Computed properties of Cd3Sn2Se4Te (R3m)

Cd3Sn2Se4Te was modelled from Pb3Sn2Se4Te (R3m; itself made from PbSe by substitution) by replacing Pb by Cd.

Our DFT code relaxed the cell in r2SCAN, with our DFT code's soft PAW datasets, plane waves to 500 eV, Gaussian smearing of 0.1 eV. That geometry also served for vdW-DF3-opt2 (Quantum ESPRESSO). A copy was also relaxed with PBEsol (our DFT code) and the machine-learned potential PET-OMAD-S.

Computing times, on virtual CPUs of a shared AMD EPYC server
Method | k-points | One run
r2SCAN (our DFT code) | 9×9×9 | 3.1 min on 2 CPUs
PBEsol (our DFT code) | 9×9×9 | 3.7 min on 1 CPU
vdW-DF3-opt2 (Quantum ESPRESSO) | 9×9×9 | not given
PET-OMAD-S | n/a | under 1 s on 1 CPU
One run is the wall time to compute the 10-atom cell from scratch, at fixed geometry with those k-points, plus any analysis of its bands, orbitals and charges, which differs between methods.

vdW-DF3-opt2 is a nonlocal van der Waals functional of the third generation, whose exchange and kernel were fitted together to molecular dimers. The density of states is a broadened average over interpolated bands, and can be 20% or more from the value at the Fermi level itself.

Formation energy (eV/atom): r2SCAN gives −0.505, PBEsol gives −0.424, PET-OMAD-S gives −0.414
Volume per atom (Å³): r2SCAN gives 25.66, PBEsol gives 24.79, PET-OMAD-S gives 24.82
Bulk modulus (GPa): PET-OMAD-S gives 56
Density of states at E_F (states/eV per atom): r2SCAN gives 0.08, PBEsol gives 0.18, vdW-DF3-opt2 gives 0.20

It has no band gap in r2SCAN.

At 0 K, PET-OMAD-S finds no imaginary vibration in a supercell of 40 atoms.

data_Cd3Sn2Se4Te
_symmetry_space_group_name_H-M 'R3m'
_symmetry_Int_Tables_number 160
_cell_length_a 4.182
_cell_length_b 4.182
_cell_length_c 50.819
_cell_angle_alpha 90
_cell_angle_beta 90
_cell_angle_gamma 120
loop_
_atom_site_label
_atom_site_fract_x
_atom_site_fract_y
_atom_site_fract_z
Se1 0 0 0.3019
Se2 0 0 0.8991
Se3 0 0 0.4964
Se4 0 0 0.1014
Sn1 0 0 0.6007
Sn2 0 0 0.1976
Te1 0 0 0.7011
Cd1 0 0 0.9999
Cd2 0 0 0.7986
Cd3 0 0 0.4032